Relaxed structures from a DFT study of Sb on Nb's site in Nb2O5 (C2/c)

They can include metastable forms and reference structures, such as a clean host or a free molecule. Learned potentials proposed many of the starting structures, and made any amorphous part.

A periodic cell (Nb47O120Sb, charge +1, atomic moments summing to 0.8 μB), relaxed in r2SCAN:
168
Lattice="-12.7944 0 -0.0595 -3.5454 7.3394 -10.813 -3.5454 -7.3394 -10.813" pbc="T T T"
O -17.459 -0.337 -20.972
O -7.383 0.477 -20.302
O -10.24 -0.364 -19.639
O -12.769 0.288 -19.143
O -15.643 -0.257 -18.769
O -11.75 -2.079 -18.256
O -18.168 0.384 -18.305
Nb -9.946 -1.186 -17.587
O -8.156 -0.457 -17.583
Nb -16.281 1.281 -17.576
Nb -12.739 1.27 -17.609
O -14.53 2.024 -17.601
Nb -6.394 -1.23 -17.55
O -17.37 -2.078 -16.966
O -17.359 2.801 -16.979
O -10.962 0.366 -16.934
O -13.497 -0.269 -16.461
O -7.111 -2.741 -16.415
O -7.086 2.168 -16.436
O -9.939 -2.167 -16.051
O -16.332 0.276 -16.068
O -9.935 2.729 -16.061
O -12.467 -2.8 -15.563
O -12.457 2.092 -15.561
O -6.062 -0.359 -15.542
O -8.884 -4.443 -14.878
Nb -10.669 -3.709 -14.89
Nb -7.1 -3.729 -14.867
O -15.272 -1.988 -14.91
Nb -17.064 -1.278 -14.911
Nb -13.489 -1.252 -14.93
O -8.873 0.463 -14.889
Nb -10.658 1.197 -14.883
Nb -7.087 1.188 -14.893
O -15.275 2.898 -14.924
Nb -17.059 3.627 -14.923
Nb -13.49 3.634 -14.91
O -5.292 -2.816 -14.209
O -11.681 -0.356 -14.24
O -5.286 2.084 -14.218
O -11.688 4.538 -14.237
O -14.208 -4.594 -13.766
O -14.203 0.281 -13.757
O -7.807 -2.173 -13.719
O -7.808 2.725 -13.727
O -14.213 5.168 -13.735
O -17.051 -5.174 -13.38
O -10.663 -2.722 -13.355
O -17.052 -0.285 -13.384
O -10.656 2.181 -13.351
O -17.058 4.611 -13.391
O -13.174 -2.07 -12.876
O -13.176 2.813 -12.863
O -6.784 -4.535 -12.83
O -6.777 0.36 -12.847
O -6.784 5.252 -12.842
Nb -11.364 -6.125 -12.218
Nb -7.808 -6.081 -12.172
O -9.606 -5.347 -12.184
Nb -14.19 -3.585 -12.249
Nb -4.992 -3.637 -12.16
O -15.987 -2.926 -12.197
Nb -11.36 -1.161 -12.21
Nb -7.792 -1.179 -12.189
O -9.582 -0.446 -12.192
Nb -14.201 1.269 -12.224
Nb -4.978 1.269 -12.167
O -15.985 1.993 -12.225
Nb -11.383 3.728 -12.183
Nb -7.808 3.71 -12.19
O -9.593 4.441 -12.185
Nb -14.22 6.172 -12.209
Nb -4.986 6.152 -12.165
O -12.512 -4.607 -11.51
O -5.996 -2.088 -11.515
O -12.392 0.361 -11.549
O -6.002 2.809 -11.517
O -12.41 5.271 -11.52
O -14.836 -5.252 -11.091
O -14.915 -0.281 -11.061
O -8.518 -2.727 -11.03
O -8.522 2.167 -11.026
O -14.925 4.621 -11.045
O -8.525 7.061 -11.018
O -11.367 -7.065 -10.664
O -11.38 -2.195 -10.689
O -11.372 2.732 -10.657
O -4.941 -4.62 -10.629
O -4.972 0.282 -10.635
O -4.973 5.173 -10.63
O -13.894 -2.814 -10.171
O -13.89 2.081 -10.176
O -7.467 -5.252 -10.139
O -7.493 -0.363 -10.146
O -7.496 4.531 -10.141
Nb -5.639 -6.18 -9.474
O -10.312 -4.431 -9.512
Nb -12.082 -3.681 -9.504
Nb -8.507 -3.718 -9.502
O -3.903 -1.985 -9.467
Nb -14.914 -1.26 -9.525
Nb -5.689 -1.26 -9.467
O -10.303 0.451 -9.5
Nb -12.085 1.179 -9.497
Nb -8.516 1.181 -9.493
O -3.903 2.904 -9.464
Nb -14.91 3.62 -9.525
Nb -5.692 3.625 -9.469
O -10.311 5.368 -9.482
Nb -12.099 6.08 -9.486
Nb -8.512 6.073 -9.485
Sb -14.836 -6.167 -9.32
O -13.108 -5.27 -8.83
O -6.709 -2.808 -8.826
O -13.106 -0.365 -8.85
O -6.714 2.085 -8.819
O -13.117 4.539 -8.843
O -2.833 -4.592 -8.351
O -9.232 -2.178 -8.332
O -2.835 0.278 -8.297
O -9.236 2.727 -8.331
O -2.844 5.172 -8.29
O -12.078 -2.73 -7.962
O -12.082 2.17 -7.965
O -5.673 -5.177 -7.948
O -5.683 -0.276 -7.933
O -5.683 4.613 -7.935
O -8.193 -4.527 -7.453
O -14.599 -2.089 -7.472
O -14.605 2.812 -7.473
O -8.205 0.359 -7.447
Nb -6.392 -3.634 -6.787
Nb -2.821 -3.622 -6.767
O -4.597 -2.906 -6.785
Nb -12.801 -1.167 -6.796
Nb -9.225 -1.185 -6.803
O -11.013 -0.458 -6.803
Nb -6.406 1.267 -6.771
Nb -2.834 1.271 -6.767
O -4.619 1.993 -6.765
Nb -12.798 3.707 -6.799
Nb -9.23 3.712 -6.797
O -11.016 4.441 -6.797
O -7.417 -2.09 -6.127
O -13.825 0.367 -6.15
O -7.428 2.812 -6.119
O -9.944 -2.721 -5.628
O -3.553 -0.277 -5.602
O -9.948 2.168 -5.637
O -12.795 -2.168 -5.274
O -12.801 2.727 -5.265
O -6.399 0.28 -5.238
O -8.916 -0.36 -4.755
O -2.525 -2.813 -4.746
O -2.527 2.082 -4.711
O -5.332 -1.994 -4.083
Nb -7.117 -1.277 -4.095
Nb -3.545 -1.264 -4.073
O -11.729 0.457 -4.107
Nb -13.515 1.179 -4.099
Nb -9.944 1.181 -4.104
O -1.748 -0.363 -3.401
O -8.143 2.09 -3.417
O -4.268 0.275 -2.895
O -7.105 -0.291 -2.54
O -9.631 0.352 -2.071
O -12.455 -0.453 -1.431
O -2.455 0.365 -0.699

A periodic cell (Nb19O50Sb, charge +2), relaxed in r2SCAN:
70
Lattice="6.3972 -7.3394 0.0298 -7.8231 -2.4465 5.3619 -4.9713 -7.3394 -5.4214" pbc="T T T"
O 1.183 -13.998 -4.441
Nb -0.819 -13.4 -4.066
Nb -3.566 -10.969 -4.101
Sb -3.321 -6.183 -3.763
O -1.699 -15.012 -3.404
O -1.724 -10.135 -3.378
O 2.173 -11.998 -2.858
O -4.249 -9.45 -2.927
O -0.684 -12.505 -2.493
O -7.097 -10.058 -2.519
O -0.717 -7.592 -2.503
O -3.222 -11.811 -2.079
O 3.183 -9.442 -2.01
O -3.239 -6.977 -1.985
Nb -4.154 -13.28 -1.414
Nb -1.352 -10.88 -1.387
Nb -7.82 -8.537 -1.386
O -6.033 -7.771 -1.426
Nb 2.199 -6.1 -1.387
O -6 -12.789 -1.291
Nb 2.198 -10.986 -1.302
O 0.416 -10.216 -1.324
Nb -4.299 -8.599 -1.302
Nb -1.305 -6.067 -1.254
O 0.418 -5.305 -1.286
O -8.836 -11.818 -0.729
O -2.422 -9.41 -0.712
O 3.942 -6.966 -0.7
O -2.412 -4.541 -0.685
O -2.622 -14.415 -0.644
O -4.961 -10.137 -0.235
O 1.43 -7.597 -0.178
O -4.956 -5.173 -0.208
O 1.432 -2.698 -0.225
O -5.762 -15.536 0.023
O -1.485 -11.964 0.12
O -7.947 -14.304 0.179
O -7.78 -9.491 0.159
O -1.387 -7.069 0.248
O -1.393 -2.15 0.198
O -4.022 -12.717 0.667
O -10.333 -10.132 0.669
O -3.931 -7.718 0.659
O 2.438 -5.243 0.739
O -3.92 -2.795 0.658
O -6.752 -11.791 1.338
Nb -4.966 -11.111 1.348
Nb -8.522 -11.029 1.317
O -0.339 -9.341 1.339
O -6.738 -6.894 1.281
Nb -4.946 -6.165 1.326
Nb -8.481 -6.104 1.278
Nb -2.132 -8.625 1.384
Nb 1.425 -8.581 1.353
O -0.346 -4.419 1.378
Nb -2.138 -3.695 1.355
O -3.18 -10.176 1.968
O -9.485 -7.712 2.014
O -3.143 -5.247 1.998
O -5.706 -9.524 2.446
O -5.666 -4.617 2.468
O 0.721 -7.087 2.578
O -8.535 -5.178 2.83
O -2.151 -7.63 2.903
O -4.651 -6.976 3.352
O -4.631 -2.071 3.352
O -1.069 -10.285 3.932
Nb -2.841 -10.972 4.044
Nb -2.857 -6.044 4.04
Nb -5.668 -3.604 3.982

A periodic cell (Nb19O50Sb, charge +2), relaxed in r2SCAN:
70
Lattice="6.3972 -7.3394 0.0298 -7.8231 -2.4465 5.3619 -4.9713 -7.3394 -5.4214" pbc="T T T"
Nb -3.521 -11.017 -4.09
Nb -0.728 -13.503 -4.039
O -5.344 -6.875 -3.973
Sb -3.669 -5.979 -3.687
O -1.728 -15.041 -3.377
O -1.733 -10.114 -3.382
O 1.978 -11.769 -2.883
O -4.276 -9.512 -2.896
O -0.782 -7.579 -2.601
O -0.744 -12.474 -2.514
O -7.062 -10.097 -2.527
O -3.26 -11.868 -2.044
O 3.193 -9.413 -1.955
O -3.294 -6.96 -2.037
Nb -4.164 -13.41 -1.378
Nb -7.833 -8.582 -1.388
Nb 2.177 -6.086 -1.365
O 0.383 -5.325 -1.351
O -6.002 -12.842 -1.271
Nb -1.405 -10.963 -1.346
O 0.353 -10.191 -1.26
Nb -4.291 -8.608 -1.329
O -6.061 -7.846 -1.314
Nb -1.362 -6.066 -1.342
Nb 2.142 -10.885 -1.217
O -2.475 -14.373 -0.687
O -8.87 -11.826 -0.661
O -2.471 -9.439 -0.704
O 3.96 -6.967 -0.661
O -2.449 -4.551 -0.702
O -4.979 -15.351 -0.25
O -4.998 -10.151 -0.222
O 1.441 -7.603 -0.197
O -4.968 -5.184 -0.23
O 1.459 -2.543 -0.114
O -10.612 -9.335 0.148
O -7.827 -14.393 0.164
O -1.484 -11.976 0.181
O -7.887 -9.578 0.163
O -1.418 -7.09 0.166
O -1.381 -2.168 0.213
O -3.984 -12.693 0.677
O -3.938 -7.727 0.663
O 2.45 -5.216 0.689
O -3.912 -2.798 0.668
Nb -8.344 -11.154 1.324
O -0.34 -9.338 1.337
O -6.753 -6.919 1.313
Nb -8.517 -6.171 1.324
Nb -4.959 -6.19 1.297
O -0.322 -4.444 1.335
Nb -4.855 -11.066 1.354
Nb -2.113 -8.595 1.351
Nb 1.424 -8.573 1.35
Nb -2.107 -3.738 1.352
O -6.661 -11.867 1.459
O -3.158 -10.171 1.972
O -9.671 -7.666 2.031
O -3.168 -5.249 2.006
O -5.725 -4.642 2.418
O -5.684 -9.525 2.47
O 0.714 -7.081 2.523
O -8.54 -5.19 2.847
O -2.151 -7.612 2.877
O -4.605 -2.136 3.26
O -4.654 -6.966 3.362
O -1.088 -10.249 3.903
Nb -5.711 -3.621 3.906
Nb -2.843 -10.978 4.075
Nb -2.87 -6.074 4.053

A periodic cell (Nb19O50Sb, charge +2), relaxed in HSE06:
70
Lattice="6.3972 -7.3394 0.0298 -7.8231 -2.4465 5.3619 -4.9713 -7.3394 -5.4214" pbc="T T T"
Nb -0.772 -13.5 -4.074
Nb -3.515 -11.057 -4.053
O -5.386 -6.851 -4.083
Sb -3.579 -6.325 -4.028
O -1.754 -15.02 -3.37
O -1.724 -10.106 -3.381
O 2.858 -11.903 -2.968
O -4.248 -9.555 -2.831
O -0.811 -7.457 -2.694
O -0.72 -12.512 -2.599
O -7.149 -10.047 -2.614
O -3.316 -7.005 -2.144
O -3.17 -11.928 -1.967
O 3.149 -9.439 -1.983
Nb -1.512 -10.968 -1.473
O 0.444 -10.468 -1.484
O -6.061 -12.773 -1.361
Nb -4.294 -8.578 -1.351
Nb -7.856 -8.526 -1.406
O -6.057 -7.908 -1.381
Nb -1.424 -6.086 -1.316
Nb 2.16 -6.08 -1.34
O 0.337 -5.446 -1.338
Nb -4.331 -13.519 -1.219
Nb 2.205 -10.841 -1.086
O -8.857 -11.898 -0.713
O -2.423 -9.454 -0.739
O 3.931 -7.017 -0.681
O -2.422 -14.351 -0.607
O -2.431 -4.571 -0.622
O -4.958 -14.995 -0.195
O -4.918 -5.224 -0.216
O -4.953 -10.058 -0.143
O 1.436 -7.597 -0.105
O 1.457 -2.754 -0.112
O -7.852 -14.42 0.085
O -7.856 -9.545 0.062
O -1.465 -7.108 0.112
O -1.475 -2.205 0.133
O -1.361 -11.84 0.167
O -3.931 -12.522 0.634
O -10.368 -10.184 0.581
O -3.947 -7.698 0.637
O -3.995 -2.789 0.621
O 2.454 -5.243 0.698
Nb -8.427 -5.905 1.175
O -6.757 -11.683 1.343
Nb -8.523 -11.027 1.26
Nb -2.177 -8.623 1.346
O -6.761 -6.789 1.308
Nb -4.936 -6.163 1.3
Nb -4.963 -11.028 1.358
O -0.372 -9.236 1.354
Nb 1.362 -8.472 1.44
O -0.331 -4.391 1.395
Nb -2.087 -3.744 1.365
O -3.177 -10.126 2.009
O -3.175 -5.233 1.989
O -9.95 -7.432 2.153
O -5.673 -9.523 2.545
O -5.655 -4.655 2.512
O 0.732 -7.04 2.589
O -2.177 -7.602 2.8
O -8.567 -5.126 2.772
O -4.674 -2.126 3.344
O -4.668 -7.02 3.356
Nb -2.885 -6.097 4.027
Nb -5.661 -3.662 3.989
Nb -2.851 -10.978 4.057
O -1.06 -10.359 4.06

A periodic cell (Nb19O50Sb, charge +1, net moment 1 μB), relaxed in HSE06:
70
Lattice="6.3972 -7.3394 0.0298 -7.8231 -2.4465 5.3619 -4.9713 -7.3394 -5.4214" pbc="T T T"
Nb -0.684 -13.502 -4.054
Nb -3.514 -11.043 -4.078
O -5.292 -6.782 -4.084
Sb -3.467 -6.179 -3.829
O -1.719 -15.006 -3.389
O -1.74 -10.109 -3.379
O 2.17 -11.948 -2.831
O -4.238 -9.523 -2.821
O -0.739 -12.484 -2.586
O -7.15 -10.053 -2.604
O -0.759 -7.577 -2.574
O -3.23 -11.873 -2.043
O 3.161 -9.456 -1.988
O -3.263 -6.991 -2.025
Nb -4.218 -13.373 -1.406
Nb -1.423 -10.962 -1.384
Nb -7.837 -8.57 -1.417
O -6.057 -7.903 -1.366
O -6.031 -12.823 -1.349
Nb 2.167 -10.964 -1.303
O 0.375 -10.341 -1.342
Nb -4.273 -8.59 -1.319
Nb -1.364 -6.063 -1.32
Nb 2.198 -6.085 -1.318
O 0.396 -5.418 -1.316
O -2.581 -14.412 -0.667
O -8.846 -11.888 -0.707
O -2.448 -9.457 -0.702
O 3.968 -6.999 -0.656
O -2.431 -4.561 -0.691
O -4.885 -15.02 -0.216
O -4.956 -10.071 -0.139
O 1.472 -7.598 -0.117
O -4.931 -5.156 -0.145
O 1.458 -2.703 -0.118
O -7.837 -14.411 0.09
O -1.482 -11.995 0.084
O -7.857 -9.527 0.079
O -1.453 -7.08 0.125
O -1.451 -2.181 0.117
O -3.945 -2.781 0.645
O -3.97 -12.573 0.674
O -10.367 -10.117 0.65
O -3.951 -7.674 0.673
O 2.472 -5.215 0.702
O -6.766 -11.665 1.341
Nb -8.56 -11.028 1.31
O -0.351 -9.221 1.34
Nb -2.158 -8.605 1.35
O -6.765 -6.775 1.298
Nb -8.551 -6.128 1.281
Nb -4.956 -6.149 1.336
Nb -2.148 -3.716 1.325
Nb -4.964 -11.06 1.357
Nb 1.44 -8.584 1.364
O -0.353 -4.333 1.355
O -3.163 -10.128 1.998
O -9.562 -7.697 1.991
O -3.154 -5.222 1.996
O 0.751 -7.043 2.548
O -5.64 -9.525 2.568
O -5.65 -4.643 2.566
O -2.168 -7.602 2.814
O -8.572 -5.169 2.772
O -4.667 -2.117 3.338
O -4.645 -7.001 3.366
Nb -2.862 -10.978 4.033
O -1.073 -10.345 4.019
Nb -2.879 -6.077 4.038
Nb -5.676 -3.621 4.028

A periodic cell (Nb19O50Sb), relaxed in HSE06:
70
Lattice="6.3972 -7.3394 0.0298 -7.8231 -2.4465 5.3619 -4.9713 -7.3394 -5.4214" pbc="T T T"
Nb -0.677 -13.509 -4.067
O -5.302 -6.795 -4.075
Nb -3.526 -11.082 -4.046
Sb -3.474 -6.116 -3.933
O -1.715 -15.019 -3.405
O -1.746 -10.116 -3.386
O 2.16 -11.939 -2.831
O -4.24 -9.54 -2.821
O -0.736 -12.497 -2.596
O -7.139 -10.05 -2.627
O -0.762 -7.58 -2.587
O -3.265 -6.97 -2.091
O -3.236 -11.926 -2.008
O 3.149 -9.448 -1.995
O -6.059 -12.763 -1.391
Nb -1.488 -11.007 -1.391
O 0.34 -10.367 -1.363
Nb -4.256 -8.555 -1.355
Nb -7.843 -8.536 -1.399
O -6.037 -7.909 -1.374
Nb -1.396 -6.057 -1.351
Nb -4.296 -13.515 -1.306
Nb 2.132 -10.952 -1.317
Nb 2.186 -6.079 -1.324
O 0.379 -5.43 -1.335
O -2.413 -14.347 -0.689
O -8.848 -11.89 -0.712
O -2.452 -9.45 -0.708
O 3.962 -7.002 -0.67
O -2.447 -4.562 -0.715
O -4.946 -14.934 -0.189
O -4.945 -10.05 -0.14
O 1.463 -7.606 -0.123
O -4.94 -5.152 -0.146
O 1.465 -2.719 -0.086
O -7.849 -14.412 0.077
O -1.462 -11.959 0.127
O -7.854 -9.524 0.081
O -1.469 -7.079 0.096
O -1.459 -2.183 0.106
O -10.366 -10.119 0.635
O -3.955 -2.783 0.643
O -3.954 -12.562 0.684
O -3.949 -7.665 0.656
O 2.457 -5.237 0.694
O -6.768 -11.661 1.326
Nb -8.573 -11.034 1.303
Nb -4.968 -11.049 1.339
O -0.355 -9.216 1.34
Nb -2.156 -8.606 1.329
O -6.747 -6.777 1.321
Nb -8.526 -6.123 1.276
Nb -4.945 -6.141 1.335
O -0.365 -4.343 1.331
Nb -2.156 -3.705 1.321
Nb 1.444 -8.575 1.369
O -3.161 -10.12 1.994
O -9.548 -7.679 1.964
O -3.168 -5.221 1.993
O -5.643 -9.523 2.562
O 0.756 -7.082 2.57
O -5.651 -4.643 2.576
O -2.174 -7.591 2.79
O -8.571 -5.163 2.775
O -4.655 -7.007 3.359
O -4.657 -2.124 3.357
Nb -2.866 -10.982 4.02
O -1.075 -10.351 4.028
Nb -2.864 -6.068 4.027
Nb -5.675 -3.631 4.048

A periodic cell (Nb19O50Sb, charge -2), relaxed in HSE06:
70
Lattice="6.3972 -7.3394 0.0298 -7.8231 -2.4465 5.3619 -4.9713 -7.3394 -5.4214" pbc="T T T"
O 0.848 -14.262 -4.161
Nb -0.786 -13.478 -4.072
Nb -3.537 -11.034 -4.036
Sb -3.635 -6.132 -4.048
O -1.777 -15.019 -3.366
O -1.712 -10.139 -3.412
O 2.059 -11.822 -2.842
O -4.185 -9.486 -2.837
O -0.712 -12.501 -2.555
O -7.128 -10.032 -2.616
O -0.809 -7.592 -2.608
O -3.216 -11.883 -2.02
O 3.171 -9.438 -1.975
O -3.232 -7.045 -1.736
O -6.044 -12.705 -1.419
Nb -1.471 -11.028 -1.374
Nb -7.822 -8.51 -1.386
O -6.028 -7.888 -1.354
Nb -4.299 -13.494 -1.327
Nb 2.117 -10.952 -1.302
O 0.342 -10.314 -1.313
Nb -4.232 -8.563 -1.29
Nb -1.461 -6.097 -1.313
Nb 2.152 -6.079 -1.339
O 0.362 -5.479 -1.304
O -8.784 -11.954 -0.801
O -2.421 -14.346 -0.665
O -2.425 -9.469 -0.653
O 3.914 -7.005 -0.692
O -2.441 -4.557 -0.682
O -5.026 -14.897 -0.338
O -4.926 -10.074 -0.106
O 1.463 -7.636 -0.13
O -4.92 -5.163 -0.148
O 1.453 -2.757 -0.129
O -7.85 -14.411 0.102
O -1.416 -11.952 0.133
O -7.798 -9.521 0.073
O -1.462 -2.19 0.111
O -1.399 -7.074 0.191
O -10.197 -10.319 0.46
O -3.944 -12.581 0.693
O -3.95 -7.705 0.745
O 2.399 -5.23 0.681
O -3.945 -2.774 0.697
O -6.739 -11.694 1.296
Nb -8.587 -11.046 1.277
Nb -2.143 -8.622 1.34
O -6.733 -6.789 1.326
Nb -8.548 -6.136 1.338
Nb -2.166 -3.705 1.341
Nb -4.973 -11.078 1.377
O -0.346 -9.253 1.392
Nb 1.444 -8.573 1.383
Nb -4.958 -6.149 1.353
O -0.363 -4.318 1.356
O -3.154 -10.118 2.029
O -3.123 -5.245 1.985
O -9.411 -7.582 2.1
O 0.755 -7.027 2.527
O -5.603 -4.674 2.549
O -5.683 -9.54 2.55
O -2.143 -7.623 2.825
O -8.53 -5.079 2.788
O -4.655 -7.03 3.361
O -4.656 -2.113 3.359
Nb -2.849 -10.958 4.046
Nb -2.825 -6.105 4.018
Nb -5.643 -3.631 4.044
O -1.039 -10.332 4.069

A periodic cell (Nb19O50Sb, charge +2), relaxed in DD-RSH-CAM:
70
Lattice="6.3972 -7.3394 0.0298 -7.8231 -2.4465 5.3619 -4.9713 -7.3394 -5.4214" pbc="T T T"
Nb -0.774 -13.496 -4.082
O -5.385 -6.814 -4.086
Nb -3.511 -11.054 -4.046
Sb -3.578 -6.33 -4.011
O -1.754 -15.004 -3.361
O -1.719 -10.091 -3.374
O 2.874 -11.928 -2.961
O -4.235 -9.571 -2.812
O -0.827 -7.443 -2.714
O -0.726 -12.497 -2.627
O -7.171 -10.038 -2.646
O -3.33 -7.024 -2.151
O -3.155 -11.923 -1.974
O 3.149 -9.454 -1.994
Nb -1.525 -10.972 -1.492
O 0.453 -10.497 -1.479
O -6.062 -12.815 -1.351
Nb -7.862 -8.533 -1.419
O -6.06 -7.951 -1.385
Nb -4.293 -8.589 -1.347
Nb -1.423 -6.084 -1.327
Nb 2.169 -6.091 -1.328
O 0.341 -5.481 -1.332
Nb -4.336 -13.538 -1.19
Nb 2.203 -10.839 -1.078
O -8.857 -11.907 -0.704
O -2.426 -9.468 -0.74
O 3.933 -7.032 -0.674
O -2.412 -14.356 -0.6
O -2.429 -4.578 -0.617
O -4.933 -15 -0.169
O -4.9 -5.214 -0.189
O -4.939 -10.052 -0.121
O 1.449 -7.579 -0.074
O 1.472 -2.745 -0.088
O -7.878 -9.554 0.038
O -7.867 -14.429 0.06
O -1.491 -7.115 0.082
O -1.488 -2.219 0.108
O -1.365 -11.84 0.151
O -3.936 -12.518 0.625
O -10.371 -10.17 0.579
O -3.951 -7.692 0.629
O -4.006 -2.773 0.607
O 2.46 -5.233 0.696
Nb -8.415 -5.889 1.153
O -6.758 -11.638 1.343
Nb -8.524 -11.013 1.255
Nb -2.19 -8.608 1.333
O -6.748 -6.748 1.309
Nb -4.922 -6.153 1.311
Nb -2.089 -3.739 1.349
Nb -4.954 -11.022 1.366
O -0.379 -9.187 1.354
O -0.331 -4.361 1.398
Nb 1.357 -8.457 1.455
O -3.178 -10.115 2.009
O -3.169 -5.223 1.995
O -9.955 -7.449 2.168
O -5.638 -4.663 2.542
O -5.657 -9.534 2.571
O 0.748 -7.042 2.619
O -8.581 -5.118 2.743
O -2.195 -7.592 2.777
O -4.679 -2.132 3.337
O -4.67 -7.032 3.357
Nb -2.856 -10.994 4.044
Nb -2.896 -6.103 4.022
Nb -5.657 -3.666 4.001
O -7.46 -3.061 4.03

A periodic cell (Nb19O50Sb, charge +1, net moment 1 μB), relaxed in DD-RSH-CAM:
70
Lattice="6.3972 -7.3394 0.0298 -7.8231 -2.4465 5.3619 -4.9713 -7.3394 -5.4214" pbc="T T T"
Nb -0.689 -13.494 -4.058
Nb -3.507 -11.036 -4.068
O -5.297 -6.757 -4.067
Sb -3.475 -6.184 -3.805
O -1.718 -14.993 -3.383
O -1.734 -10.093 -3.376
O 2.179 -11.964 -2.806
O -4.222 -9.529 -2.804
O -0.751 -12.472 -2.608
O -7.169 -10.04 -2.632
O -0.773 -7.564 -2.597
O -3.233 -11.883 -2.052
O 3.158 -9.468 -1.998
O -3.271 -7.003 -2.033
Nb -4.197 -13.38 -1.397
Nb -1.424 -10.965 -1.391
Nb -7.846 -8.566 -1.425
O -6.057 -7.944 -1.363
O -6.023 -12.878 -1.336
Nb 2.172 -10.972 -1.293
O 0.376 -10.376 -1.338
Nb -4.275 -8.606 -1.31
Nb -1.365 -6.068 -1.33
Nb 2.209 -6.092 -1.309
O 0.398 -5.457 -1.314
O -2.555 -14.402 -0.671
O -8.838 -11.897 -0.703
O -2.444 -9.47 -0.696
O 3.971 -7.01 -0.652
O -2.427 -4.57 -0.691
O -4.927 -15.029 -0.187
O -4.94 -10.066 -0.12
O 1.489 -7.591 -0.097
O -4.912 -5.149 -0.119
O 1.477 -2.692 -0.096
O -7.854 -14.424 0.067
O -1.5 -12.001 0.061
O -7.877 -9.529 0.055
O -1.467 -7.088 0.098
O -1.465 -2.193 0.088
O -10.374 -10.093 0.649
O -3.947 -2.772 0.637
O -3.975 -12.567 0.668
O -3.955 -7.665 0.665
O 2.466 -5.205 0.697
O -6.765 -11.623 1.341
Nb -8.566 -11.015 1.301
O -0.35 -9.183 1.341
Nb -2.162 -8.596 1.337
O -6.763 -6.734 1.298
Nb -8.553 -6.124 1.268
Nb -4.948 -6.141 1.346
Nb -2.151 -3.706 1.319
Nb -4.958 -11.057 1.367
Nb 1.446 -8.578 1.369
O -0.351 -4.292 1.359
O -3.161 -10.117 2.002
O -9.574 -7.692 1.987
O -3.146 -5.211 2.003
O -5.623 -9.533 2.589
O 0.772 -7.053 2.573
O -5.63 -4.648 2.588
O -8.596 -5.162 2.742
O -2.184 -7.594 2.789
O -4.672 -2.119 3.341
O -4.644 -7.012 3.36
Nb -2.863 -10.984 4.021
O -1.071 -10.388 4.018
Nb -2.878 -6.083 4.031
Nb -5.668 -3.63 4.037

A periodic cell (Nb19O50Sb), relaxed in DD-RSH-CAM:
70
Lattice="6.3972 -7.3394 0.0298 -7.8231 -2.4465 5.3619 -4.9713 -7.3394 -5.4214" pbc="T T T"
Nb -0.682 -13.502 -4.073
O -5.301 -6.757 -4.072
Nb -3.52 -11.074 -4.038
Sb -3.468 -6.111 -3.922
O -1.713 -15.008 -3.399
O -1.742 -10.104 -3.38
O 2.177 -11.949 -2.81
O -4.224 -9.549 -2.799
O -0.75 -12.488 -2.618
O -7.155 -10.042 -2.649
O -0.776 -7.573 -2.608
O -3.269 -6.98 -2.104
O -3.234 -11.934 -2.014
O 3.146 -9.459 -2.001
O -6.062 -12.804 -1.392
Nb -1.493 -11.013 -1.399
O 0.342 -10.406 -1.363
Nb -7.85 -8.544 -1.407
O -6.038 -7.949 -1.375
Nb -1.402 -6.064 -1.364
Nb -4.291 -13.521 -1.296
Nb 2.139 -10.96 -1.31
Nb -4.252 -8.561 -1.348
Nb 2.192 -6.086 -1.315
O 0.379 -5.47 -1.335
O -2.41 -14.359 -0.683
O -8.845 -11.902 -0.706
O -2.451 -9.462 -0.703
O 3.965 -7.013 -0.664
O -2.442 -4.573 -0.71
O -4.93 -14.922 -0.164
O -4.93 -10.04 -0.118
O 1.479 -7.597 -0.099
O -4.923 -5.143 -0.124
O 1.481 -2.71 -0.063
O -7.866 -14.422 0.054
O -1.478 -11.968 0.105
O -7.87 -9.533 0.059
O -1.486 -7.087 0.069
O -1.475 -2.192 0.084
O -10.367 -10.105 0.631
O -3.953 -7.654 0.65
O -3.957 -2.772 0.638
O -3.956 -12.549 0.678
O 2.452 -5.225 0.689
O -6.767 -11.622 1.326
Nb -8.577 -11.027 1.295
Nb -4.962 -11.04 1.347
O -0.356 -9.177 1.34
Nb -2.162 -8.597 1.319
O -6.748 -6.735 1.32
Nb -8.533 -6.117 1.268
Nb -4.94 -6.134 1.343
O -0.364 -4.304 1.332
Nb -2.161 -3.698 1.313
Nb 1.449 -8.569 1.378
O -3.157 -10.108 1.999
O -9.55 -7.671 1.967
O -3.166 -5.211 1.998
O -5.627 -9.532 2.585
O 0.771 -7.093 2.596
O -5.634 -4.65 2.599
O -2.19 -7.583 2.767
O -8.588 -5.155 2.752
O -4.658 -7.019 3.354
O -4.66 -2.135 3.354
Nb -2.872 -10.989 4.012
O -1.075 -10.392 4.03
Nb -2.871 -6.077 4.019
Nb -5.669 -3.638 4.056
